Relaxed structures: Hg5ZnSe5Te

In Hg5ZnSe5Te, every Zn atom was replaced by Be, Mg or Sn. Each began in the structure of Hg5ZnSe5Te, and the atoms and the lattice relaxed within its symmetry.

Hg5ZnSe5Te (Pmm2), relaxed in GAM (VASP):
{"group": "Pmm2", "cell": {"a": 4.497, "b": 4.518, "c": 19.21}, "sites": [["Hg", "1a", 0, 0, 0.3322], ["Hg", "1a", 0, 0, 0.997], ["Hg", "1d", 0.5, 0.5, 0.1646], ["Hg", "1d", 0.5, 0.5, 0.5008], ["Hg", "1d", 0.5, 0.5, 0.8295], ["Se", "1b", 0, 0.5, 0.2488], ["Se", "1b", 0, 0.5, 0.9133], ["Se", "1c", 0.5, 0, 0.0811], ["Se", "1c", 0.5, 0, 0.4167], ["Se", "1c", 0.5, 0, 0.7446], ["Te", "1b", 0, 0.5, 0.5961], ["Zn", "1a", 0, 0, 0.6755]]}

Hg5ZnSe5Te (Pmm2), relaxed in PBEsol+D3 (SIESTA):
{"group": "Pmm2", "cell": {"a": 4.308, "b": 4.34, "c": 18.381}, "sites": [["Hg", "1a", 0, 0, 0.3314], ["Hg", "1a", 0, 0, 0.9968], ["Hg", "1d", 0.5, 0.5, 0.1641], ["Hg", "1d", 0.5, 0.5, 0.4995], ["Hg", "1d", 0.5, 0.5, 0.8295], ["Se", "1b", 0, 0.5, 0.2485], ["Se", "1b", 0, 0.5, 0.9137], ["Se", "1c", 0.5, 0, 0.0811], ["Se", "1c", 0.5, 0, 0.4161], ["Se", "1c", 0.5, 0, 0.7462], ["Te", "1b", 0, 0.5, 0.5959], ["Zn", "1a", 0, 0, 0.6771]]}

Hg5BeSe5Te (Pmm2), relaxed in PBEsol (VASP):
{"group": "Pmm2", "cell": {"a": 4.219, "b": 4.256, "c": 18.495}, "sites": [["Be", "1a", 0, 0, 0.676], ["Hg", "1a", 0, 0, 0.3366], ["Hg", "1a", 0, 0, 0.9922], ["Hg", "1d", 0.5, 0.5, 0.1644], ["Hg", "1d", 0.5, 0.5, 0.5092], ["Hg", "1d", 0.5, 0.5, 0.82], ["Se", "1b", 0, 0.5, 0.2513], ["Se", "1b", 0, 0.5, 0.9068], ["Se", "1c", 0.5, 0, 0.079], ["Se", "1c", 0.5, 0, 0.4236], ["Se", "1c", 0.5, 0, 0.7332], ["Te", "1b", 0, 0.5, 0.6076]]}

Hg5BeSe5Te (Pmm2), relaxed in GAM (VASP):
{"group": "Pmm2", "cell": {"a": 4.385, "b": 4.41, "c": 19.276}, "sites": [["Be", "1a", 0, 0, 0.6751], ["Hg", "1a", 0, 0, 0.337], ["Hg", "1a", 0, 0, 0.9923], ["Hg", "1d", 0.5, 0.5, 0.1647], ["Hg", "1d", 0.5, 0.5, 0.5102], ["Hg", "1d", 0.5, 0.5, 0.82], ["Se", "1b", 0, 0.5, 0.2514], ["Se", "1b", 0, 0.5, 0.9063], ["Se", "1c", 0.5, 0, 0.0788], ["Se", "1c", 0.5, 0, 0.424], ["Se", "1c", 0.5, 0, 0.7317], ["Te", "1b", 0, 0.5, 0.6084]]}

Hg5MgSe5Te (Pmm2), relaxed in PBEsol (VASP):
{"group": "Pmm2", "cell": {"a": 4.389, "b": 4.389, "c": 18.409}, "sites": [["Hg", "1a", 0, 0, 0.671], ["Hg", "1a", 0, 0, 0.9997], ["Hg", "1d", 0.5, 0.5, 0.164], ["Hg", "1d", 0.5, 0.5, 0.506], ["Hg", "1d", 0.5, 0.5, 0.8354], ["Mg", "1a", 0, 0, 0.3213], ["Se", "1b", 0, 0.5, 0.2473], ["Se", "1b", 0, 0.5, 0.589], ["Se", "1b", 0, 0.5, 0.9179], ["Se", "1c", 0.5, 0, 0.0822], ["Se", "1c", 0.5, 0, 0.7534], ["Te", "1c", 0.5, 0, 0.4127]]}

Hg5MgSe5Te (Pmm2), relaxed in GAM (VASP):
{"group": "Pmm2", "cell": {"a": 4.542, "b": 4.562, "c": 19.177}, "sites": [["Hg", "1a", 0, 0, 0.3305], ["Hg", "1a", 0, 0, 0.999], ["Hg", "1d", 0.5, 0.5, 0.1648], ["Hg", "1d", 0.5, 0.5, 0.4973], ["Hg", "1d", 0.5, 0.5, 0.8333], ["Mg", "1a", 0, 0, 0.6779], ["Se", "1b", 0, 0.5, 0.2474], ["Se", "1b", 0, 0.5, 0.9157], ["Se", "1c", 0.5, 0, 0.0815], ["Se", "1c", 0.5, 0, 0.4133], ["Se", "1c", 0.5, 0, 0.7484], ["Te", "1b", 0, 0.5, 0.5909]]}

Hg5SnSe5Te (Pmm2), unstable to distortion according to a learned potential, relaxed in PBEsol (VASP):
{"group": "Pmm2", "cell": {"a": 4.391, "b": 4.448, "c": 19.164}, "sites": [["Hg", "1a", 0, 0, 0.6789], ["Hg", "1a", 0, 0, 0.9912], ["Hg", "1d", 0.5, 0.5, 0.1472], ["Hg", "1d", 0.5, 0.5, 0.5222], ["Hg", "1d", 0.5, 0.5, 0.835], ["Se", "1b", 0, 0.5, 0.2272], ["Se", "1b", 0, 0.5, 0.6015], ["Se", "1b", 0, 0.5, 0.9142], ["Se", "1c", 0.5, 0, 0.0704], ["Se", "1c", 0.5, 0, 0.7579], ["Sn", "1a", 0, 0, 0.3216], ["Te", "1c", 0.5, 0, 0.4326]]}

Hg5SnSe5Te (Pmm2), unstable to distortion according to a learned potential, relaxed in GAM (VASP):
{"group": "Pmm2", "cell": {"a": 4.597, "b": 4.643, "c": 19.826}, "sites": [["Hg", "1a", 0, 0, 0.6782], ["Hg", "1a", 0, 0, 0.9921], ["Hg", "1d", 0.5, 0.5, 0.1489], ["Hg", "1d", 0.5, 0.5, 0.5201], ["Hg", "1d", 0.5, 0.5, 0.8351], ["Se", "1b", 0, 0.5, 0.2301], ["Se", "1b", 0, 0.5, 0.5999], ["Se", "1b", 0, 0.5, 0.9145], ["Se", "1c", 0.5, 0, 0.0717], ["Se", "1c", 0.5, 0, 0.7573], ["Sn", "1a", 0, 0, 0.322], ["Te", "1c", 0.5, 0, 0.43]]}

Hg5SnSe5Te (Pmm2), unstable to distortion according to a learned potential, relaxed in PBEsol+D3 (SIESTA):
{"group": "Pmm2", "cell": {"a": 4.398, "b": 4.476, "c": 18.949}, "sites": [["Hg", "1a", 0, 0, 0.6798], ["Hg", "1a", 0, 0, 0.9899], ["Hg", "1d", 0.5, 0.5, 0.1452], ["Hg", "1d", 0.5, 0.5, 0.5239], ["Hg", "1d", 0.5, 0.5, 0.8349], ["Se", "1b", 0, 0.5, 0.2255], ["Se", "1b", 0, 0.5, 0.6033], ["Se", "1b", 0, 0.5, 0.9139], ["Se", "1c", 0.5, 0, 0.0691], ["Se", "1c", 0.5, 0, 0.7587], ["Sn", "1a", 0, 0, 0.3213], ["Te", "1c", 0.5, 0, 0.4342]]}

Hg5SnSe5Te (Pmm2), held on the lattice of Hg5ZnSe5Te, relaxed in r2SCAN (VASP):
{"group": "Pmm2", "cell": {"a": 4.349, "b": 4.373, "c": 18.573}, "sites": [["Hg", "1a", 0, 0, 0.0083], ["Hg", "1a", 0, 0, 0.3199], ["Hg", "1d", 0.5, 0.5, 0.1641], ["Hg", "1d", 0.5, 0.5, 0.4762], ["Hg", "1d", 0.5, 0.5, 0.8526], ["Se", "1b", 0, 0.5, 0.2425], ["Se", "1b", 0, 0.5, 0.9306], ["Se", "1c", 0.5, 0, 0.0865], ["Se", "1c", 0.5, 0, 0.3985], ["Se", "1c", 0.5, 0, 0.7741], ["Sn", "1a", 0, 0, 0.6786], ["Te", "1b", 0, 0.5, 0.5681]]}

Hg5SnSe5Te (Pmm2), held on the lattice of Hg5ZnSe5Te, relaxed in PBEsol (VASP):
{"group": "Pmm2", "cell": {"a": 4.319, "b": 4.342, "c": 18.413}, "sites": [["Hg", "1a", 0, 0, 0.0081], ["Hg", "1a", 0, 0, 0.3201], ["Hg", "1d", 0.5, 0.5, 0.1641], ["Hg", "1d", 0.5, 0.5, 0.4764], ["Hg", "1d", 0.5, 0.5, 0.8522], ["Se", "1b", 0, 0.5, 0.2427], ["Se", "1b", 0, 0.5, 0.9304], ["Se", "1c", 0.5, 0, 0.0865], ["Se", "1c", 0.5, 0, 0.3989], ["Se", "1c", 0.5, 0, 0.774], ["Sn", "1a", 0, 0, 0.6785], ["Te", "1b", 0, 0.5, 0.5682]]}

Hg5SnSe5Te (Pmm2), held on the lattice of Hg5ZnSe5Te, relaxed in GAM (VASP):
{"group": "Pmm2", "cell": {"a": 4.497, "b": 4.518, "c": 19.21}, "sites": [["Hg", "1a", 0, 0, 0.0076], ["Hg", "1a", 0, 0, 0.321], ["Hg", "1d", 0.5, 0.5, 0.1643], ["Hg", "1d", 0.5, 0.5, 0.4787], ["Hg", "1d", 0.5, 0.5, 0.8511], ["Se", "1b", 0, 0.5, 0.2429], ["Se", "1b", 0, 0.5, 0.9291], ["Se", "1c", 0.5, 0, 0.086], ["Se", "1c", 0.5, 0, 0.4], ["Se", "1c", 0.5, 0, 0.7713], ["Sn", "1a", 0, 0, 0.678], ["Te", "1b", 0, 0.5, 0.57]]}
